Relaxed structures: GaAl3N3As

In GaAl3N3As, a fraction x of the As atoms was replaced by P. Every composition used one cell of 16 atoms with 2 of these sites, and the atoms and the lattice relaxed.

GaAl3N3As (Pm), relaxed in r2SCAN (VASP):
{"group": "Pm", "cell": {"a": 5.365, "b": 3.323, "c": 5.896, "beta": 90.69}, "sites": [["Al", "1a", 0.0274, 0, 0.3825], ["Al", "1a", 0.5168, 0, 0.6681], ["Al", "1b", 0.0244, 0.5, 0.7876], ["As", "1b", 0.873, 0.5, 0.1542], ["Ga", "1b", 0.4374, 0.5, 0.1707], ["N", "1a", 0.3737, 0, 0.3613], ["N", "1a", 0.8852, 0, 0.6683], ["N", "1b", 0.3821, 0.5, 0.8074]]}

GaAl3N3As (Pm), relaxed in PBEsol (VASP):
{"group": "Pm", "cell": {"a": 5.381, "b": 3.307, "c": 5.918, "beta": 90.84}, "sites": [["Al", "1a", 0.029, 0, 0.3843], ["Al", "1a", 0.5178, 0, 0.6688], ["Al", "1b", 0.0266, 0.5, 0.7863], ["As", "1b", 0.8702, 0.5, 0.1517], ["Ga", "1b", 0.4333, 0.5, 0.171], ["N", "1a", 0.3751, 0, 0.3614], ["N", "1a", 0.8848, 0, 0.6687], ["N", "1b", 0.3832, 0.5, 0.8079]]}

Ga2Al6N6AsP (Cm), relaxed in PBEsol (VASP):
{"group": "Cm", "cell": {"a": 10.714, "b": 6.605, "c": 7.88, "beta": 132.07}, "sites": [["Al", "2a", 0.364, 0, 0.2079], ["Al", "2a", 0.37, 0.5, 0.2127], ["Al", "4b", 0.0733, 0.2487, 0.6206], ["Al", "4b", 0.1741, 0.2508, 0.3312], ["As", "2a", 0.1079, 0.5, 0.8485], ["Ga", "2a", 0.3821, 0, 0.8315], ["Ga", "2a", 0.3888, 0.5, 0.8292], ["N", "2a", 0.0345, 0.5, 0.1902], ["N", "2a", 0.0377, 0, 0.189], ["N", "4b", 0.2578, 0.2508, 0.6412], ["N", "4b", 0.3576, 0.2506, 0.3311], ["P", "2a", 0.1096, 0, 0.843]]}

GaAl3N3P (Pm), relaxed in r2SCAN (VASP):
{"group": "Pm", "cell": {"a": 5.326, "b": 3.291, "c": 5.803, "beta": 90.55}, "sites": [["Al", "1a", 0.0232, 0, 0.3752], ["Al", "1a", 0.5149, 0, 0.6682], ["Al", "1b", 0.0205, 0.5, 0.7936], ["Ga", "1b", 0.4491, 0.5, 0.1691], ["N", "1a", 0.373, 0, 0.3578], ["N", "1a", 0.8835, 0, 0.668], ["N", "1b", 0.3811, 0.5, 0.8113], ["P", "1b", 0.8747, 0.5, 0.1569]]}

GaAl3N3P (Pm), relaxed in PBEsol (VASP):
{"group": "Pm", "cell": {"a": 5.333, "b": 3.29, "c": 5.801, "beta": 90.66}, "sites": [["Al", "1a", 0.0235, 0, 0.3755], ["Al", "1a", 0.5158, 0, 0.6687], ["Al", "1b", 0.0213, 0.5, 0.7929], ["Ga", "1b", 0.4471, 0.5, 0.1689], ["N", "1a", 0.3741, 0, 0.3569], ["N", "1a", 0.8833, 0, 0.6689], ["N", "1b", 0.382, 0.5, 0.8122], ["P", "1b", 0.8729, 0.5, 0.156]]}
